Crystal record: Ga5NP3As (Cm)

Ga5NP3As was derived from In5NP3As (Cm; itself made from InP by substitution) by replacing In by Ga.

Method
The geometry is from PBE (VASP, 520 eV cutoff) under symmetry constraints. Values from the machine-learned potential PET-OMat-S follow a separate relaxation.

Computing times, on virtual CPUs of a shared server
Method | k-points | One run
PBE (VASP) | 8×6×8 | 2.4 min on 8 CPUs
PET-OMat-S | n/a | under 1 s on 1 CPU
One run is the wall time to compute the 10-atom cell from scratch, at fixed geometry with those k-points, plus any analysis of its bands, orbitals and charges, which differs between methods.

The density of states is a broadened average over interpolated bands, and can be 20% or more from the value at the Fermi level itself. The formation energy's elemental references include orthorhombic P.

Properties
Method | Formation energy (eV/atom) | Volume per atom (Å³) | Bulk modulus (GPa) | Density of states at E_F (states/eV per atom)
PBE | −0.305 | 19.29 | n/a | 0.01
PET-OMat-S | −0.313 | 19.27 | 79 | n/a

It has no band gap in PBE. The tight-binding model GFN1-xTB disagrees on the volume per atom, giving 20.67 Å³.

Stability
At 0 K, PET-OMat-S finds no imaginary vibration in a supercell of 80 atoms.

Structure
The crystal is monoclinic, Cm (No. 8), with a = 19.825 Å, b = 3.798 Å, c = 5.316 Å, β = 105.5°. Its sites are N 2a (0.2985, 0, 0.539); P 2a (0.8923, 0, 0.139), 2a (0.7079, 0, 0.956), 2a (0.1078, 0, 0.361); As 2a (0.4935, 0, 0.745); Ga 2a (0.0009, 0, 0.031), 2a (0.3814, 0, 0.393), 2a (0.8000, 0, 0.742), 2a (0.2146, 0, 0.229), 2a (0.6030, 0, 0.616).